Trigonal Au2CuInSb from first principles

The starting structure is that of Au3In2 (P-3m1), with 1/3 of the Au replaced by Sb and 1/2 of the In replaced by Cu in one ordered arrangement.

The geometry is from r2SCAN (VASP, 500 eV cutoff) under symmetry constraints. Values from PBE (VASP) and the machine-learned potential PET-OMAD-S follow a separate relaxation.

Computing times, on virtual CPUs of a shared server
Method | k-points | One run
r2SCAN (VASP) | 10×10×7 | not given
r2SCAN (GPAW) | 10×10×7 | 2 min on 8 CPUs
PBE (VASP) | 10×10×7 | not given
SCAN (VASP) | 10×10×7 | not given
PET-OMAD-S | n/a | under 1 s on 1 CPU
One run is the wall time to compute the 5-atom cell from scratch, at fixed geometry with those k-points, plus any analysis of its bands, orbitals and charges, which differs between methods.

A machine-learned potential finds that this structure, once disturbed, distorts and gains at least 27 meV per atom. The density of states is a broadened average over interpolated bands, and can be 20% or more from the value at the Fermi level itself.

The crystal is trigonal (P3m1). Its primitive cell in JSON:
{"lattice_angstrom": [[4.5413, 0.0, 0.0], [-2.2707, 3.9329, 0.0], [0.0, 0.0, 5.7163]], "species": ["Cu", "In", "Sb", "Au", "Au"], "fractional": [[0.0, 0.0, 0.3673], [0.6667, 0.3333, 0.5012], [0.0, 0.0, 0.8571], [0.6667, 0.3333, 0.9983], [0.3333, 0.6667, 0.2761]]}

Formation energy (eV/atom): r2SCAN gives −0.029, PBE gives −0.028, PET-OMAD-S gives −0.028
Volume per atom (Å³): r2SCAN gives 20.42, PBE gives 21.05, PET-OMAD-S gives 19.71
Bulk modulus (GPa): PET-OMAD-S gives 92
Density of states at E_F (states/eV per atom): r2SCAN gives 0.33, PBE gives 0.37

It has no band gap in r2SCAN.

At 0 K, PET-OMAD-S finds no imaginary vibration in a supercell of 40 atoms.